Relaxed structures: Ta2C

In Ta2C, one C atom in 9 was replaced by B, N or F. All runs used one cell of 27 atoms, in which the atoms and the lattice relaxed.

B substituting for C in Ta2C (P-3m1), 1 in 9, relaxed in PBEsol (VASP):
{"group": "R-3m", "cell": {"a": 9.3, "c": 14.809}, "sites": [["B", "3a", 0, 0, 0], ["C", "6c", 0, 0, 0.3339], ["C", "18f", 0, 0.3335, 0], ["Ta", "18h", 0.109, 0.5545, 0.5811], ["Ta", "18h", 0.1104, 0.5552, 0.2486], ["Ta", "18h", 0.1109, 0.2219, 0.2492]]}

N substituting for C in Ta2C (P-3m1), 1 in 9, relaxed in PBEsol (VASP):
{"group": "R-3m", "cell": {"a": 9.284, "c": 14.746}, "sites": [["C", "6c", 0, 0, 0.3331], ["C", "18f", 0, 0.3332, 0], ["N", "3a", 0, 0, 0], ["Ta", "18h", 0.1109, 0.5554, 0.9156], ["Ta", "18h", 0.111, 0.222, 0.5824], ["Ta", "18h", 0.111, 0.5555, 0.5825]]}

F substituting for C in Ta2C (P-3m1), 1 in 9, relaxed in PBEsol (VASP):
{"group": "R-3m", "cell": {"a": 9.306, "c": 14.821}, "sites": [["C", "6c", 0, 0, 0.3341], ["C", "18f", 0, 0.3312, 0], ["F", "3a", 0, 0, 0], ["Ta", "18h", 0.0982, 0.5491, 0.5768], ["Ta", "18h", 0.1096, 0.5548, 0.2496], ["Ta", "18h", 0.111, 0.222, 0.2504]]}
